Relaxed structures: NbTi3Si3Ge

In NbTi3Si3Ge, every Ti atom was replaced by V or Mo. Each began in the structure of NbTi3Si3Ge, and the atoms and the lattice relaxed within its symmetry.

NbV3Si3Ge (Pm), held on the lattice of NbTi3Si3Ge, relaxed in PBEsol (Quantum ESPRESSO):
{"group": "Pm", "cell": {"a": 4.403, "b": 3.582, "c": 7.53, "beta": 90.79}, "sites": [["Ge", "1a", 0.4449, 0, 0.7387], ["Nb", "1b", 0.4841, 0.5, 0.0243], ["Si", "1a", 0.3582, 0, 0.2613], ["Si", "1b", 0.9029, 0.5, 0.7472], ["Si", "1b", 0.9449, 0.5, 0.2585], ["V", "1a", 0.9753, 0, 0.5218], ["V", "1a", 0.9857, 0, 0.9757], ["V", "1b", 0.498, 0.5, 0.4724]]}
